Tetragonal Cs2BaV4O12 from first principles

This crystal was derived from Cs2SrV4O12 (P4/mmm) by replacing Sr by Ba.

r2SCAN: meta-GGA DFT (VASP), gave the structure
PBE0: hybrid DFT (VASP), at the r2SCAN geometry
PBEsol: plane-wave DFT (VASP), relaxed for itself
LDA+U: plane-wave DFT (Quantum ESPRESSO; U = 2.25 eV on V 3d with atomic projectors), at the r2SCAN geometry

Computing times, on virtual CPUs of a shared server
Method | k-points | One run
r2SCAN (VASP) | 3×3×4 | not given
r2SCAN (GPAW) | 3×3×4 | 32 min on 8 CPUs
PBEsol (VASP) | 3×3×4 | not given
LDA+U (Quantum ESPRESSO) | 3×3×4 | not given
TPSS (VASP) | 3×3×4 | not given
PBE0 (VASP) | 2×2×2 | not given
One run is the wall time to compute the 19-atom cell from scratch, at fixed geometry with those k-points, plus any analysis of its bands, orbitals and charges, which differs between methods.

The crystal is tetragonal (P4/mmm). Its primitive cell in POSCAR format:
Cs2BaV4O12
1.0
0 5.7323 -5.7323
0 5.7323 5.7323
5.7064 0 0
O V Ba Cs
12 4 1 2
Direct
0.7006 0.7006 0.7624
0.2994 0.2994 0.7624
0.7006 0.2994 0.7624
0.2994 0.7006 0.7624
0.2994 0.7006 0.2376
0.2994 0.2994 0.2376
0.7006 0.7006 0.2376
0.7006 0.2994 0.2376
0.2572 0 0
0 0.2572 0
0 0.7428 0
0.7428 0 0
0.2175 0.2175 0
0.7825 0.2175 0
0.2175 0.7825 0
0.7825 0.7825 0
0.5 0.5 0.5
0 0.5 0.5
0.5 0 0.5

Property | r2SCAN | PBE0 | PBEsol | LDA+U
Band gap (eV) | 3.08 | 5.01 | 2.71 | 2.74
Formation energy (eV/atom) | −2.724 | n/a | −2.561 | n/a
Volume per atom (Å³) | 19.74 | n/a | 19.39 | n/a
Harmonic-mean electron mass (m_e) | 2.463 | n/a | 2.259 | n/a
Harmonic-mean hole mass (m_e) | 2.93 | n/a | 2.78 | n/a

In r2SCAN the gap is direct; the valence edge is mainly O p; the conduction edge is mainly V d.

At 0 K, the machine-learned potential SevenNet-0 finds no imaginary vibration in a supercell of 38 atoms.